Cubic Nb12BiSb3 from first principles

This crystal was modelled from Nb3Bi (Pm-3n) by replacing 75% of the Bi by Sb in an ordered pattern.

We optimised the atoms and lattice with plane-wave r2SCAN in VASP, keeping the symmetry. For comparison we relaxed it with PBEsol (VASP) and the machine-learned potential PET-MAD-S 1.6.

Computing times, on virtual CPUs of a shared Intel Xeon server
Method | k-points | One run
r2SCAN (VASP) | 6×6×6 | 4 min on 4 CPUs
PBEsol (VASP) | 6×6×6 | 80 s on 6 CPUs
MS2 (VASP) | 6×6×6 | 6.1 min on 4 CPUs
PET-MAD-S 1.6 | n/a | under 1 s on 1 CPU
One run is the wall time to compute the 16-atom cell from scratch, at fixed geometry with those k-points, plus any analysis of its bands, orbitals and charges, which differs between methods.

The density of states is a broadened average over interpolated bands, and can be 20% or more from the value at the Fermi level itself.

The crystal is cubic (Fm-3). Its primitive cell in POSCAR format:
Nb12BiSb3
1.0
0 -5.2965 5.2965
5.2965 5.2965 0
-5.2965 0 5.2965
Nb Sb Bi
12 3 1
Direct
0.1232 0.3719 0.8719
0.6281 0.8768 0.3768
0.1232 0.6232 0.6281
0.6281 0.1281 0.1232
0.6281 0.6232 0.8719
0.1232 0.1281 0.3768
0.8719 0.6232 0.1232
0.3768 0.1281 0.6281
0.8719 0.3719 0.3768
0.3768 0.8768 0.8719
0.3768 0.3719 0.1232
0.8719 0.8768 0.6281
0 0 0
0.5 0.5 0.5
0.75 0.25 0.75
0.25 0.75 0.25

At 0 K, PET-MAD-S 1.6 finds no imaginary vibration at the zone centre.

Property | Method and value
Formation energy (eV/atom) | r2SCAN gives −0.284, PBEsol gives −0.266, PET-MAD-S 1.6 gives −0.282
Volume per atom (Å³) | r2SCAN gives 18.57, PBEsol gives 18.12, PET-MAD-S 1.6 gives 18.68
Bulk modulus (GPa) | PET-MAD-S 1.6 gives 150
Density of states within 0.4 eV of E_F (states/eV per atom) | r2SCAN gives 0.63, PBEsol gives 0.70

It has no band gap in r2SCAN, and the states at the Fermi level are mainly Nb d.